In6Se5S (P3m1)

The starting structure is that of InSe (R3m), with 1/6 of the Se replaced by S in one ordered arrangement.

Method
VASP relaxed the cell in r2SCAN+D3(BJ), with PBE PAW potentials (S, Se, In_d), a 450 eV cutoff, Gaussian smearing of 0.02 eV. That geometry also served for the hybrid HSE06+D3(BJ) (VASP).

Computing times, on virtual CPUs of a shared Intel Xeon server
Method | k-points | One run
r2SCAN+D3(BJ) (VASP) | 8×8×1 | not given
rSCAN (GPAW) | 8×8×1 | 15 min on 8 CPUs
HLE17 (VASP) | 8×8×1 | not given
N12-SX (VASP) | 4×4×1 | not given
HSE06+D3(BJ) (VASP) | 4×4×1 | not given
One run is the wall time to compute the 12-atom cell from scratch, at fixed geometry with those k-points, plus any analysis of its bands, orbitals and charges, which differs between methods.

The formation energy's elemental references include the S8 molecule.

Properties
Band gap (eV): r2SCAN+D3(BJ) gives 0.85, HSE06+D3(BJ) gives 1.20
Formation energy (eV/atom): r2SCAN+D3(BJ) gives −0.675
Volume per atom (Å³): r2SCAN+D3(BJ) gives 29.01
Bulk modulus (GPa): r2SCAN+D3(BJ) gives 27

In r2SCAN+D3(BJ) the gap is direct; the valence edge is mainly Se p. Rev-vdW-DF2 in the program VASP disagrees on the band gap, giving 0.18 eV. LDA in the program Quantum ESPRESSO disagrees on the band gap, giving 0.21 eV.

Stability
At 0 K, rev-vdW-DF2 in the program VASP finds no imaginary vibration at the zone centre.

Structure
data_In6Se5S
_symmetry_space_group_name_H-M 'P3m1'
_symmetry_Int_Tables_number 156
_cell_length_a 3.999
_cell_length_b 3.999
_cell_length_c 25.135
_cell_angle_alpha 90
_cell_angle_beta 90
_cell_angle_gamma 120
loop_
_atom_site_label
_atom_site_fract_x
_atom_site_fract_y
_atom_site_fract_z
S1 0.3333 0.6667 0.2863
Se1 0 0 0.6159
Se2 0 0 0.8284
Se3 0.6667 0.3333 0.9528
Se4 0.6667 0.3333 0.1652
Se5 0.3333 0.6667 0.4915
In1 0 0 0.1145
In2 0 0 0.0037
In3 0.6667 0.3333 0.4407
In4 0.6667 0.3333 0.3297
In5 0.3333 0.6667 0.7776
In6 0.3333 0.6667 0.6668